Relaxed structures: BaFe2B2O7

In BaFe2B2O7, one Fe atom in 6 was replaced by Mn, Ru or Cd. All runs used one cell of 36 atoms, in which the atoms and the lattice relaxed.

BaFe2B2O7 (R32), spin-polarized, not the ground state, relaxed in PBEsol:
{"group": "R32", "cell": {"a": 5.137, "c": 25.397}, "sites": [["B", "6c", 0, 0, 0.2668], ["Ba", "3a", 0, 0, 0], ["Fe", "6c", 0, 0, 0.4291], ["O", "3b", 0, 0, 0.5], ["O", "18f", 0.0392, 0.4373, 0.9358]]}

Mn substituting for Fe in BaFe2B2O7 (R32), 1 in 6, spin-polarized, not the ground state, relaxed in PBEsol:
36
Lattice="7.5635 -4.4275 -0.2331 -0.0575 -8.9546 -0.0765 0.2362 2.911 -8.2976" pbc="T T T"
Ba 0.205 -5.994 -8.328
Ba 2.742 -1.608 -8.299
O 4.168 -8.19 -7.115
O 5.13 -1.445 -7.091
B 5.242 -9.042 -7.016
O 6.519 -8.548 -6.973
O 4.154 -4.136 -6.968
O 2.595 -5.919 -6.924
O 7.344 -5.828 -6.922
B 2.854 -4.575 -6.792
O 1.832 -3.659 -6.719
O 7.211 -3.452 -6.734
B 0.379 -0.188 -6.42
O 1.743 -0.189 -6.22
Fe 5.453 -3.047 -6.145
Mn 2.709 -7.606 -6.033
Fe 0.246 -3.064 -5.889
O 2.201 -7.122 -4.38
O 5.214 -2.935 -4.374
O 0.171 -2.967 -4.094
Fe 2.366 -7.387 -2.624
Fe 4.97 -2.953 -2.589
Fe 7.517 -7.363 -2.54
B 7.443 -10.366 -1.892
O 1.916 -9.071 -1.894
O 4.077 -6.997 -1.932
B 4.931 -5.914 -1.935
O 4.433 -4.629 -1.904
O 3.748 -1.69 -1.936
O 6.491 -11.357 -1.774
O 7.065 -9.044 -1.826
O 6.288 -6.121 -1.822
B 2.419 -1.416 -1.768
O 1.216 -6.263 -1.643
O 1.528 -2.407 -1.38
Ba 4.929 -9.009 -0.223

Ru substituting for Fe in BaFe2B2O7 (R32), 1 in 6, spin-polarized, not the ground state, relaxed in PBEsol:
36
Lattice="7.6928 -4.5038 0.0735 0.094 -8.8449 -0.1013 -0.1725 2.8485 -8.458" pbc="T T T"
Ba 5.054 -6.054 -8.426
O 1.147 0.455 -7.182
O 6.267 -8.699 -6.93
O 7.323 -5.872 -6.947
B 7.552 -4.514 -6.907
O 6.49 -3.64 -6.879
O 1.513 -3.533 -6.933
B 4.935 -9.024 -6.777
O 4.049 -7.955 -6.84
O 4.398 -1.475 -6.65
B 2.331 -4.6 -6.646
O 3.691 -4.492 -6.638
O 1.668 -5.82 -6.521
Fe 7.534 -7.544 -6.095
Fe 4.897 -3.175 -5.969
Ru 2.406 -7.485 -5.879
O 7.528 -7.513 -4.304
O 2.821 -7.391 -4.167
O 5.045 -3.159 -4.176
Fe 0.052 -2.952 -2.579
Fe 2.71 -7.399 -2.394
Fe 5.172 -3.027 -2.383
O 1.771 -2.558 -1.938
O 6.965 -11.449 -1.806
O 1.486 -6.107 -1.755
B 0.134 -5.877 -1.844
O 7.338 -9.097 -1.659
B 2.642 -1.525 -1.712
O 4.078 -10.663 -1.641
O 2.297 -9.081 -1.604
O 4.345 -6.969 -1.554
O 6.605 -6.227 -1.643
B 5.258 -5.948 -1.61
O 4.843 -4.642 -1.449
Ba 7.775 -13.321 -0.038
Ba 2.55 -4.371 -0.046
